Relaxed structures: ZrCuAl

In ZrCuAl, a fraction x of the Cu atoms was replaced by Pd. Every composition used one cell of 12 atoms with 4 of these sites, and the atoms and the lattice relaxed.

Zr4Cu3PdAl4 (P2/m), spin-polarized, relaxed in PBEsol:
{"group": "P2/m", "cell": {"a": 5.13, "b": 5.236, "c": 7.191, "beta": 90.11}, "sites": [["Al", "4o", 0.248, 0.249, 0.2517], ["Cu", "1b", 0, 0.5, 0], ["Cu", "1c", 0, 0, 0.5], ["Cu", "1g", 0.5, 0, 0.5], ["Pd", "1e", 0.5, 0.5, 0], ["Zr", "2m", 0.2502, 0, 0.8743], ["Zr", "2n", 0.2505, 0.5, 0.6231]]}

Zr4Cu3PdAl4 (P2/m), spin-polarized, relaxed in HSE06:
{"group": "P2/m", "cell": {"a": 5.223, "b": 5.274, "c": 7.227, "beta": 90.06}, "sites": [["Al", "4o", 0.2497, 0.2495, 0.2505], ["Cu", "1b", 0, 0.5, 0], ["Cu", "1c", 0, 0, 0.5], ["Cu", "1g", 0.5, 0, 0.5], ["Pd", "1e", 0.5, 0.5, 0], ["Zr", "2m", 0.2488, 0, 0.8745], ["Zr", "2n", 0.25, 0.5, 0.6237]]}

Zr2CuPdAl2 (C2/m), spin-polarized, relaxed in PBEsol:
{"group": "C2/m", "cell": {"a": 8.862, "b": 5.25, "c": 5.167, "beta": 125.48}, "sites": [["Al", "4e", 0.25, 0.25, 0], ["Cu", "2b", 0, 0.5, 0], ["Pd", "2d", 0, 0.5, 0.5], ["Zr", "4i", 0.124, 0, 0.3742]]}

Zr2CuPdAl2 (C2/m), spin-polarized, relaxed in HSE06:
{"group": "C2/m", "cell": {"a": 8.942, "b": 5.283, "c": 5.267, "beta": 125.96}, "sites": [["Al", "4e", 0.25, 0.25, 0], ["Cu", "2b", 0, 0.5, 0], ["Pd", "2d", 0, 0.5, 0.5], ["Zr", "4i", 0.124, 0, 0.3727]]}

Zr4CuPd3Al4 (P2/m), spin-polarized, relaxed in PBEsol:
{"group": "P2/m", "cell": {"a": 5.252, "b": 5.253, "c": 7.188, "beta": 90.08}, "sites": [["Al", "4o", 0.2531, 0.2491, 0.2516], ["Cu", "1g", 0.5, 0, 0.5], ["Pd", "1b", 0, 0.5, 0], ["Pd", "1c", 0, 0, 0.5], ["Pd", "1e", 0.5, 0.5, 0], ["Zr", "2m", 0.2496, 0, 0.8734], ["Zr", "2n", 0.2487, 0.5, 0.6256]]}

Zr4CuPd3Al4 (P2/m), spin-polarized, relaxed in HSE06:
{"group": "P2/m", "cell": {"a": 5.311, "b": 5.282, "c": 7.248, "beta": 90.09}, "sites": [["Al", "4o", 0.2502, 0.2498, 0.2505], ["Cu", "1g", 0.5, 0, 0.5], ["Pd", "1b", 0, 0.5, 0], ["Pd", "1c", 0, 0, 0.5], ["Pd", "1e", 0.5, 0.5, 0], ["Zr", "2m", 0.2505, 0, 0.876], ["Zr", "2n", 0.2515, 0.5, 0.624]]}

ZrPdAl (Imma), relaxed in r2SCAN:
{"group": "Imma", "cell": {"a": 5.303, "b": 5.331, "c": 7.237}, "sites": [["Al", "4d", 0.25, 0.25, 0.75], ["Pd", "4b", 0, 0, 0.5], ["Zr", "4e", 0, 0.25, 0.1274]]}

ZrPdAl (Imma), relaxed in HSE06:
{"group": "Imma", "cell": {"a": 5.317, "b": 5.321, "c": 7.203}, "sites": [["Al", "4d", 0.25, 0.25, 0.75], ["Pd", "4b", 0, 0, 0.5], ["Zr", "4e", 0, 0.25, 0.1298]]}
